Relaxed structures: Al4AsSb3

One point defect at a time was put into Al4AsSb3: Al vacancy (site 4 of 4); As vacancy; Sb-on-As antisite. The perfect cell has 32 atoms. Its lattice was held, and the atoms relaxed.

A neutral Al vacancy (site 4 of 4) in Al4AsSb3 (Cm), 32-atom cell, spin-polarized, relaxed in PBEsol (VASP):
31
Lattice="5.7928 -2.1399 7.2836 7.0857 6.4196 -0.0045 -8.3785 2.1399 7.2925" pbc="T T T"
Al -0.016 0.029 0.111
As 0.628 2.15 1.355
Al 3.054 2.093 1.893
Sb 3.878 4.314 3.136
Sb 3.649 0.017 3.503
Al -0.538 2.068 3.562
Al 6.542 4.332 3.551
Sb 0.324 -0.017 5.034
Sb 7.076 2.146 5.012
Sb 0.01 4.267 5.009
Al -4.471 2.144 5.477
Al 2.635 4.197 5.512
Sb 3.171 1.803 6.663
Sb 10.252 4.586 6.685
Sb -3.861 4.301 6.942
Sb 3.28 6.416 6.917
Al -1.146 -0.005 7.347
Al 5.765 2.127 7.387
Al -1.224 4.275 7.414
As 6.413 4.269 8.616
As -0.669 6.438 8.627
As -0.685 2.127 8.655
Al 1.794 2.099 8.997
Al 8.874 4.293 8.985
Al 1.766 6.504 9.167
Sb 2.581 -0.02 10.423
Sb 2.552 4.263 10.393
Al -1.98 2.146 10.841
Al 5.208 4.282 10.805
Sb -1.308 0.009 12.307
Al 1.325 4.363 12.781

A neutral As vacancy in Al4AsSb3 (Cm), 32-atom cell, spin-polarized, relaxed in PBEsol (VASP):
31
Lattice="5.7928 -2.1399 7.2836 7.0857 6.4196 -0.0045 -8.3785 2.1399 7.2925" pbc="T T T"
Al 0.038 0.089 0.097
As 0.643 2.163 1.383
Al 3.092 2.081 1.865
Sb 3.88 4.231 3.196
Al -0.643 2.163 3.529
Al 6.524 4.27 3.548
Sb 0.07 0.02 4.976
Sb 0.09 4.313 5.004
Sb 7.032 2.118 5.05
Al 2.715 0.055 5.414
Al -4.451 2.031 5.483
Al 2.736 4.294 5.593
Sb -3.917 4.264 6.875
Sb 10.298 4.303 6.878
Sb 3.509 6.454 6.981
Sb 3.028 2.107 7.073
Al -1.347 4.76 7.186
Al 5.719 2.121 7.45
Al -0.865 0.063 7.549
As 6.424 4.219 8.66
As -0.581 6.564 8.675
Al 0.951 1.849 9.029
Al 8.858 4.222 9.137
Al 1.891 6.371 9.106
Sb 2.361 4.036 10.298
Sb 2.472 0.036 10.392
Sb -4.281 2.095 10.417
Al -1.522 2.167 10.647
Al 5.064 4.255 10.764
Sb -1.301 -0.015 12.258
Al 1.296 4.315 12.716

A neutral Sb-on-As antisite in Al4AsSb3 (Cm), 32-atom cell, relaxed in PBEsol (VASP):
32
Lattice="5.7928 -2.1399 7.2836 7.0857 6.4196 -0.0045 -8.3785 2.1399 7.2925" pbc="T T T"
Al 0.06 0.01 0.145
As 0.631 2.139 1.361
Al 3.062 2.141 1.808
Sb 3.841 4.282 3.137
Al -0.58 2.119 3.536
Al 6.481 4.27 3.506
Sb -0.005 -0.031 4.992
Sb 7.079 2.171 5.03
Sb -0.014 4.289 4.969
Al 2.595 -0.012 5.487
Al -4.45 2.15 5.475
Al 2.591 4.268 5.457
Sb 3.275 2.138 6.859
Sb -3.875 4.305 6.88
Sb 10.333 4.274 6.883
Sb 3.2 6.402 6.868
Al -1.268 4.403 7.333
Al 5.805 6.295 7.334
Al 5.867 2.129 7.416
Sb -0.665 2.14 8.637
As 6.426 4.25 8.636
As -0.663 6.449 8.644
Al 1.923 2.143 9.117
Al 8.857 4.277 9.075
Al 1.769 6.418 9.09
Sb 2.587 -0.03 10.439
Sb 2.6 4.31 10.444
Sb -4.566 2.138 10.451
Al 5.231 4.311 10.813
Al -1.956 2.14 10.951
Sb -1.279 -0.008 12.349
Al 1.314 4.292 12.741
